Relaxed structures: VS2

A second layer was laid on a sheet of VS2, in different stackings. The atoms and the in-plane lattice relaxed, and the threefold axis kept the layers from sliding.

A sheet of VS2, two layers, parallel, S over S, spin-polarized, relaxed in PBE+D3(BJ) (VASP):
6
Lattice="3.1371 0 0 -1.5686 2.7168 0 0 0 22.6794" pbc="T T F"
S 0 0 6.689
V 0 1.811 8.189
S 0 0 9.669
S 0 0 13.011
V 0 1.811 14.491
S 0 0 15.991

A sheet of VS2, two layers, parallel, S over V, spin-polarized, relaxed in PBE+D3(BJ) (VASP):
6
Lattice="3.137 0 0 -1.5685 2.7168 0 0 0 21.9794" pbc="T T F"
S 0 0 6.603
V 0 1.811 8.1
S 0 0 9.582
S 0 1.811 12.399
V 1.569 0.906 13.876
S 0 1.811 15.378
